Relaxed structures: Sc2In2AlN5

In Sc2In2AlN5, every Sc atom was replaced by Ga or Y. Each began in the structure of Sc2In2AlN5, and the atoms and the lattice relaxed within its symmetry.

Sc2In2AlN5 (R-3m), relaxed in HSE06:
{"group": "R-3m", "cell": {"a": 3.169, "c": 38.478}, "sites": [["Al", "3a", 0, 0, 0], ["In", "6c", 0, 0, 0.2022], ["N", "3b", 0, 0, 0.5], ["N", "6c", 0, 0, 0.0954], ["N", "6c", 0, 0, 0.3041], ["Sc", "6c", 0, 0, 0.3961]]}

Ga2In2AlN5 (R-3m), relaxed in HSE06:
{"group": "R-3m", "cell": {"a": 3.075, "c": 37.935}, "sites": [["Al", "3a", 0, 0, 0], ["Ga", "6c", 0, 0, 0.3953], ["In", "6c", 0, 0, 0.2032], ["N", "3b", 0, 0, 0.5], ["N", "6c", 0, 0, 0.0928], ["N", "6c", 0, 0, 0.3036]]}

Ga2In2AlN5 (R-3m), relaxed in PBEsol:
{"group": "R-3m", "cell": {"a": 3.082, "c": 38.048}, "sites": [["Al", "3a", 0, 0, 0], ["Ga", "6c", 0, 0, 0.3952], ["In", "6c", 0, 0, 0.2032], ["N", "3b", 0, 0, 0.5], ["N", "6c", 0, 0, 0.0926], ["N", "6c", 0, 0, 0.3037]]}

Ga2In2AlN5 (R-3m), relaxed in r2SCAN:
{"group": "R-3m", "cell": {"a": 3.082, "c": 38.058}, "sites": [["Al", "3a", 0, 0, 0], ["Ga", "6c", 0, 0, 0.3952], ["In", "6c", 0, 0, 0.2032], ["N", "3b", 0, 0, 0.5], ["N", "6c", 0, 0, 0.0927], ["N", "6c", 0, 0, 0.3036]]}

Ga2In2AlN5 (R-3m), held on the lattice of Sc2In2AlN5, relaxed in HSE06:
{"group": "R-3m", "cell": {"a": 3.169, "c": 38.478}, "sites": [["Al", "3a", 0, 0, 0], ["Ga", "6c", 0, 0, 0.3956], ["In", "6c", 0, 0, 0.203], ["N", "3b", 0, 0, 0.5], ["N", "6c", 0, 0, 0.0932], ["N", "6c", 0, 0, 0.3034]]}

Ga2In2AlN5 (R-3m), held on the lattice of Sc2In2AlN5, relaxed in PBEsol:
{"group": "R-3m", "cell": {"a": 3.17, "c": 38.418}, "sites": [["Al", "3a", 0, 0, 0], ["Ga", "6c", 0, 0, 0.3955], ["In", "6c", 0, 0, 0.203], ["N", "3b", 0, 0, 0.5], ["N", "6c", 0, 0, 0.093], ["N", "6c", 0, 0, 0.3036]]}

Ga2In2AlN5 (R-3m), held on the lattice of Sc2In2AlN5, relaxed in r2SCAN:
{"group": "R-3m", "cell": {"a": 3.178, "c": 38.6}, "sites": [["Al", "3a", 0, 0, 0], ["Ga", "6c", 0, 0, 0.3955], ["In", "6c", 0, 0, 0.203], ["N", "3b", 0, 0, 0.5], ["N", "6c", 0, 0, 0.0931], ["N", "6c", 0, 0, 0.3035]]}
